Tetragonal CdPd5Zn2 from first principles

This crystal was built from MgAg5Zn2 (I4/mmm) by replacing Mg by Cd, then replacing Ag by Pd.

r2SCAN: meta-GGA DFT (VASP), gave the structure
PBEsol: plane-wave DFT (VASP), relaxed for itself

Computing times, on virtual CPUs of a shared AMD EPYC server
Method | k-points | One run
r2SCAN (VASP) | 9×9×9 | not given
r2SCAN (GPAW) | 9×9×9 | 52 min on 8 CPUs
PBEsol (VASP) | 9×9×9 | not given
One run is the wall time to compute the 8-atom cell from scratch, at fixed geometry with those k-points, plus any analysis of its bands, orbitals and charges, which differs between methods.

A machine-learned potential finds that this structure, once disturbed, distorts and gains at least 5 meV per atom. In a related crystal, the density of states at E_F still moved on a denser k-mesh. The density of states is a broadened average over interpolated bands, and can be 20% or more from the value at the Fermi level itself.

The crystal is tetragonal (I4/mmm). Its primitive cell in extended XYZ format, in Å:
8
Lattice="-3.1352 3.1352 3.0749 3.1352 -3.1352 3.0749 3.1352 3.1352 -3.0749" pbc="T T T"
Cd 0 0 0
Zn 0 3.135 0
Zn 3.135 0 0
Pd 0 0 3.075
Pd 1.568 1.568 1.537
Pd -1.568 1.568 1.537
Pd 1.568 1.568 -1.537
Pd 1.568 -1.568 1.537

Property | Method and value
Formation energy (eV/atom) | r2SCAN gives −0.403, PBEsol gives −0.377
Volume per atom (Å³) | r2SCAN gives 15.11, PBEsol gives 14.75
Density of states at E_F (states/eV per atom) | r2SCAN gives 0.31, PBEsol gives 0.33

It has no band gap in r2SCAN, and the states at the Fermi level are mainly Pd d. The machine-learned potential PET-OMat-S has no result, as it relaxes the parent to another structure.